BaHgSb2 (P4/nmm)

This crystal was built from BaZnSb2 (P4/nmm) by replacing Zn by Hg.

The geometry is from r2SCAN (our DFT code, 500 eV cutoff) under symmetry constraints. Values from PBEsol (our DFT code) and the machine-learned potential MACE-MPA-0 follow a separate relaxation.

Computing times, on virtual CPUs of a shared AMD EPYC server
Method | k-points | One run
r2SCAN (our DFT code) | 8×8×3 | 63 s on 1 CPU
r2SCAN (VASP) | 8×8×3 | not given
PBEsol (our DFT code) | 8×8×3 | 52 s on 1 CPU
TM (VASP) | 8×8×3 | not given
r2SCAN+rVV10 (VASP) | 8×8×3 | not given
HSE06 (VASP) | 8×8×4 | not given
MACE-MPA-0 | n/a | under 1 s on 1 CPU
One run is the wall time to compute the 8-atom cell from scratch, at fixed geometry with those k-points, plus any analysis of its bands, orbitals and charges, which differs between methods. HSE06 (VASP) takes its exact exchange from every second k-point along each axis.

A machine-learned potential finds that this structure, once disturbed, distorts and gains at least 27 meV per atom. The density of states is a broadened average over interpolated bands, and can be 20% or more from the value at the Fermi level itself.

The crystal is tetragonal, P4/nmm (No. 129, origin choice 1), with a = 4.629 Å, c = 12.078 Å. Its sites are Hg 2a (0, 0, 0); Sb 2b (0, 0, 1/2), 2c (0, 1/2, 0.1525); Ba 2c (1/2, 0, 0.2671).

Property | r2SCAN | PBEsol | MACE-MPA-0
Formation energy (eV/atom) | −0.628 | −0.566 | −0.497
Volume per atom (Å³) | 32.35 | 30.39 | 32.66
Density of states at E_F (states/eV per atom) | 0.18 | 0.22 | n/a

It has no band gap in r2SCAN, and the states at the Fermi level are mainly Sb p. It has none in HSE06 either. With 11×11×4 k-points in place of 8×8×3, r2SCAN gives a density of states at E_F of 0.23 states/eV per atom.

At 0 K, PBEsol finds it unstable, with imaginary vibration at the zone centre (down to 129i cm⁻¹).